Relaxed structures: GaAlB2As4

In GaAlB2As4, one Ga atom in 4 was replaced by Zn, Hg or Pb. All runs used one cell of 32 atoms, in which the atoms and the lattice relaxed.

Zn substituting for Ga in GaAlB2As4 (Amm2), 1 in 4, relaxed in r2SCAN (VASP):
{"group": "Cmm2", "cell": {"a": 7.237, "b": 14.567, "c": 10.901}, "sites": [["Al", "2a", 0, 0, 0.9992], ["Al", "2b", 0, 0.5, 0.9992], ["Al", "4e", 0, 0.252, 0.5003], ["As", "4c", 0.25, 0.25, 0.3558], ["As", "4c", 0.25, 0.25, 0.8574], ["As", "4d", 0.2465, 0.5, 0.3543], ["As", "4d", 0.2497, 0, 0.8556], ["As", "4e", 0, 0.1248, 0.1423], ["As", "4e", 0, 0.1263, 0.6437], ["As", "4e", 0, 0.3756, 0.1432], ["As", "4e", 0, 0.3758, 0.645], ["B", "8f", 0.2488, 0.3744, 0.7504], ["B", "8f", 0.2488, 0.1248, 0.2495], ["Ga", "2a", 0, 0, 0.5017], ["Ga", "4e", 0, 0.2504, 0.0007], ["Zn", "2b", 0, 0.5, 0.5036]]}

Zn substituting for Ga in GaAlB2As4 (Amm2), 1 in 4, relaxed in PBEsol (VASP):
{"group": "Cmm2", "cell": {"a": 7.209, "b": 14.514, "c": 10.907}, "sites": [["Al", "2a", 0, 0, 0.9993], ["Al", "2b", 0, 0.5, 0.9991], ["Al", "4e", 0, 0.2522, 0.5002], ["As", "4c", 0.25, 0.25, 0.3546], ["As", "4c", 0.25, 0.25, 0.8567], ["As", "4d", 0.2458, 0.5, 0.3539], ["As", "4d", 0.2496, 0, 0.8543], ["As", "4e", 0, 0.1249, 0.1432], ["As", "4e", 0, 0.1263, 0.6445], ["As", "4e", 0, 0.3756, 0.1442], ["As", "4e", 0, 0.3762, 0.6458], ["B", "8f", 0.2489, 0.1248, 0.2496], ["B", "8f", 0.2491, 0.3744, 0.7504], ["Ga", "2a", 0, 0, 0.5016], ["Ga", "4e", 0, 0.2505, 0.0007], ["Zn", "2b", 0, 0.5, 0.5035]]}

Hg substituting for Ga in GaAlB2As4 (Amm2), 1 in 4, spin-polarized, relaxed in r2SCAN (VASP):
{"group": "Cmm2", "cell": {"a": 7.269, "b": 14.603, "c": 10.99}, "sites": [["Al", "2a", 0, 0, 0.999], ["Al", "2b", 0, 0.5, 0.9992], ["Al", "4e", 0, 0.2522, 0.4995], ["As", "4c", 0.25, 0.25, 0.3554], ["As", "4c", 0.25, 0.25, 0.8601], ["As", "4d", 0.239, 0, 0.3468], ["As", "4d", 0.2494, 0, 0.8566], ["As", "4e", 0, 0.1266, 0.1387], ["As", "4e", 0, 0.1268, 0.6441], ["As", "4e", 0, 0.3694, 0.6534], ["As", "4e", 0, 0.3763, 0.1436], ["B", "8f", 0.246, 0.1255, 0.2467], ["B", "8f", 0.2493, 0.1265, 0.7531], ["Ga", "2a", 0, 0, 0.5036], ["Ga", "4e", 0, 0.2528, 0.0004], ["Hg", "2b", 0, 0.5, 0.5015]]}

Hg substituting for Ga in GaAlB2As4 (Amm2), 1 in 4, spin-polarized, relaxed in PBEsol (VASP):
{"group": "Cmm2", "cell": {"a": 7.239, "b": 14.543, "c": 10.997}, "sites": [["Al", "2a", 0, 0, 0.9992], ["Al", "2b", 0, 0.5, 0.9989], ["Al", "4e", 0, 0.2527, 0.4993], ["As", "4c", 0.25, 0.25, 0.3541], ["As", "4c", 0.25, 0.25, 0.8593], ["As", "4d", 0.239, 0, 0.3464], ["As", "4d", 0.249, 0, 0.8552], ["As", "4e", 0, 0.1268, 0.1396], ["As", "4e", 0, 0.1271, 0.6449], ["As", "4e", 0, 0.3697, 0.6543], ["As", "4e", 0, 0.3764, 0.1448], ["B", "8f", 0.246, 0.1256, 0.2468], ["B", "8f", 0.2487, 0.1264, 0.7531], ["Ga", "2a", 0, 0, 0.5038], ["Ga", "4e", 0, 0.2531, 0.0005], ["Hg", "2b", 0, 0.5, 0.5015]]}

Pb substituting for Ga in GaAlB2As4 (Amm2), 1 in 4, relaxed in r2SCAN (VASP):
{"group": "Cmm2", "cell": {"a": 7.412, "b": 14.698, "c": 10.887}, "sites": [["Al", "2a", 0, 0, 0.9988], ["Al", "2b", 0, 0.5, 0.9998], ["Al", "4e", 0, 0.2489, 0.4983], ["As", "4c", 0.25, 0.25, 0.3557], ["As", "4c", 0.25, 0.25, 0.8607], ["As", "4d", 0.2218, 0, 0.3439], ["As", "4d", 0.25, 0.5, 0.8578], ["As", "4e", 0, 0.1263, 0.6454], ["As", "4e", 0, 0.127, 0.1384], ["As", "4e", 0, 0.3648, 0.6558], ["As", "4e", 0, 0.3766, 0.1448], ["B", "8f", 0.2453, 0.1265, 0.2455], ["B", "8f", 0.2481, 0.1262, 0.754], ["Ga", "2a", 0, 0, 0.5059], ["Ga", "4e", 0, 0.2535, 0.0003], ["Pb", "2b", 0, 0.5, 0.4953]]}

Pb substituting for Ga in GaAlB2As4 (Amm2), 1 in 4, relaxed in PBEsol (VASP):
{"group": "Cmm2", "cell": {"a": 7.381, "b": 14.638, "c": 10.887}, "sites": [["Al", "2a", 0, 0, 0.9989], ["Al", "2b", 0, 0.5, 0.9997], ["Al", "4e", 0, 0.2492, 0.498], ["As", "4c", 0.25, 0.25, 0.3543], ["As", "4c", 0.25, 0.25, 0.86], ["As", "4d", 0.2196, 0, 0.3432], ["As", "4d", 0.2499, 0, 0.8565], ["As", "4e", 0, 0.1267, 0.6466], ["As", "4e", 0, 0.1272, 0.1392], ["As", "4e", 0, 0.365, 0.6566], ["As", "4e", 0, 0.3767, 0.1462], ["B", "8f", 0.2454, 0.1266, 0.2456], ["B", "8f", 0.2479, 0.1261, 0.754], ["Ga", "2a", 0, 0, 0.5073], ["Ga", "4e", 0, 0.2538, 0.0003], ["Pb", "2b", 0, 0.5, 0.4944]]}
